Hexagonal SrNi2Al3 from first principles

This crystal was built from SrCu2Al3 (P6/mmm) by replacing Cu by Ni.

Method
The geometry is from r2SCAN (our DFT code, 500 eV cutoff) under symmetry constraints. Values from the hybrid HSE06 (our DFT code), PBEsol (our DFT code) and the machine-learned potential SevenNet-l3i5 follow a separate relaxation.

Computing times, on virtual CPUs of a shared Intel Xeon server
Method | k-points | One run
r2SCAN (our DFT code) | 7×7×9 | 54 s on 1 CPU
PBEsol (our DFT code) | 7×7×9 | 33 s on 1 CPU
r2SCAN+rVV10 (our DFT code) | 7×7×9 | 34 s on 1 CPU
MS-B86bl (VASP) | 7×7×9 | not given
HSE06 (our DFT code) | 6×6×7 | 86 s on 2 CPUs
SevenNet-l3i5 | n/a | under 1 s on 1 CPU
PBEsol+DMFT (w2dynamics) | 14×10×10 | not given
One run is the wall time to compute the 6-atom cell from scratch, at fixed geometry with those k-points, plus any analysis of its bands, orbitals and charges, which differs between methods. DMFT's k-points and times are for primitive cells, which can have fewer atoms, and one run covers its bands and all the iterations of its loop.

The properties listed below are for a state with no moment on Ni. HSE06 tends to make a metal's bands too wide and its moments too large, so a GGA is often nearer to measurement. The density of states is a broadened average over interpolated bands, and can be 20% or more from the value at the Fermi level itself.

Structure
data_SrNi2Al3
_symmetry_space_group_name_H-M 'P6/mmm'
_symmetry_Int_Tables_number 191
_cell_length_a 5.505
_cell_length_b 5.505
_cell_length_c 3.915
_cell_angle_alpha 90
_cell_angle_beta 90
_cell_angle_gamma 120
loop_
_atom_site_label
_atom_site_fract_x
_atom_site_fract_y
_atom_site_fract_z
Al1 0 0.5 0.5
Ni1 0.3333 0.6667 0
Sr1 0 0 0

Stability
At 0 K, r2SCAN finds no imaginary vibration at the zone centre, though SevenNet-l3i5 finds it unstable, with imaginary vibration in a supercell of 48 atoms (down to 25i cm⁻¹).

Properties
Property | r2SCAN | HSE06 | PBEsol | SevenNet-l3i5
Formation energy (eV/atom) | −0.399 | −0.417 | −0.400 | −0.445
Volume per atom (Å³) | 17.12 | 17.20 | 16.86 | 17.38
Bulk modulus (GPa) | n/a | 91 | 94 | 84
Density of states at E_F (states/eV per atom) | 0.78 | 0.62 | 0.82 | n/a
Shear modulus (GPa) | n/a | n/a | 47 | 34
Debye temperature from elasticity (K) | n/a | n/a | 411 | 349
Highest phonon at Γ (cm⁻¹) | 392 | n/a | 398 | 350

It has no band gap in r2SCAN, and the states at the Fermi level are mainly Al p and Ni d. It has none in HSE06 either. Dynamical mean-field theory (PBEsol+DMFT in w2dynamics; U = 8.5 eV and J = 0.93 eV on Ni d) describes the paramagnet at 600 K. Such results depend on U and J. The paramagnet is a Fermi liquid. It has a mass enhancement of 1.2 and no large unscreened d moment.